AgCuAl3 (P-3m1)

The starting structure is that of Cu2Al3 (P-3m1), with 1/2 of the Cu replaced by Ag in one ordered arrangement.

r2SCAN: meta-GGA DFT (our DFT code), gave the structure
PBEsol: plane-wave DFT (our DFT code), relaxed for itself
SevenNet-l3i5: machine-learned potential, relaxed for itself

Computing times, on virtual CPUs of a shared AMD EPYC server
Method | k-points | One run
r2SCAN (our DFT code) | 9×9×3 | 35 s on 1 CPU
r2SCAN (VASP) | 9×9×3 | not given
PBEsol (our DFT code) | 9×9×3 | 31 s on 1 CPU
r2SCAN+SOC (our DFT code) | 9×9×3 | 37 s on 2 CPUs
HSE06 (our DFT code) | 9×9×3 | 50 s on 6 CPUs
SevenNet-l3i5 | n/a | under 1 s on 1 CPU
One run is the wall time to compute the 10-atom cell from scratch, at fixed geometry with those k-points, plus any analysis of its bands, orbitals and charges, which differs between methods.

The density of states is a broadened average over interpolated bands, and can be 20% or more from the value at the Fermi level itself.

Property | r2SCAN | PBEsol | SevenNet-l3i5
Formation energy (eV/atom) | −0.050 | −0.067 | −0.070
Volume per atom (Å³) | 16.10 | 16.03 | 16.91
Bulk modulus (GPa) | n/a | 101 | n/a
Density of states at E_F (states/eV per atom) | 0.24 | 0.28 | n/a
Highest phonon at Γ (cm⁻¹) | n/a | 336 | 311

It has no band gap in r2SCAN. It has none in HSE06 either.

At 0 K, SevenNet-l3i5 finds almost no stiffness against one strain.

data_AgCuAl3
_symmetry_space_group_name_H-M 'P-3m1'
_symmetry_Int_Tables_number 164
_cell_length_a 4.221
_cell_length_b 4.221
_cell_length_c 10.437
_cell_angle_alpha 90
_cell_angle_beta 90
_cell_angle_gamma 120
loop_
_atom_site_label
_atom_site_fract_x
_atom_site_fract_y
_atom_site_fract_z
Al1 0 0 0
Al2 0.3333 0.6667 0.1633
Al3 0.6667 0.3333 0.3115
Al4 0 0 0.5
Cu1 0.6667 0.3333 0.0781
Ag1 0.3333 0.6667 0.409